Crystal record: FeCuZn4 (P6/mmm)

This crystal was built from CoCuZn4 (P6/mmm; itself made from Li2Pd by substitution) by replacing Co by Fe.

Structure relaxed by PBE in the program VASP. Relaxed separately: the machine-learned potential SevenNet-l3i5.

Computing times, on virtual CPUs of a shared server
Method | k-points | One run
PBE (VASP) | 10×10×7 | 4.5 min on 2 CPUs
SevenNet-l3i5 | n/a | under 1 s on 1 CPU
One run is the wall time to compute the 6-atom cell from scratch, at fixed geometry with those k-points, plus any analysis of its bands, orbitals and charges, which differs between methods.

A machine-learned potential finds that this structure, once disturbed, distorts and gains at least 45 meV per atom. The density of states is a broadened average over interpolated bands, and can be 20% or more from the value at the Fermi level itself. In a related crystal, the spin moment per atom still moved on a denser k-mesh. The spins were started parallel, and another order may lie lower.

Property | PBE | SevenNet-l3i5
Formation energy (eV/atom) | 0.060 | 0.027
Spin moment per atom (μB) | 0.38 | n/a
Volume per atom (Å³) | 13.62 | 13.43
Bulk modulus (GPa) | n/a | 96
Density of states at E_F (states/eV per atom) | 0.52 | n/a

It has no band gap in PBE, and the states at the Fermi level are mainly Fe d.

At 0 K, SevenNet-l3i5 finds it unstable, with imaginary vibration at the zone centre (down to 53i cm⁻¹). In PBE it is unstable against its elements.

The crystal is hexagonal (P6/mmm). Its primitive cell in fractional coordinates:
a, b, c = 4.206, 4.206, 5.333 Å; α, β, γ = 90°, 90°, 120°
Fe 0 0 0
Cu 0 0 0.5
Zn 0.3333 0.6667 0.2456
Zn 0.6667 0.3333 0.2456
Zn 0.3333 0.6667 0.7544
Zn 0.6667 0.3333 0.7544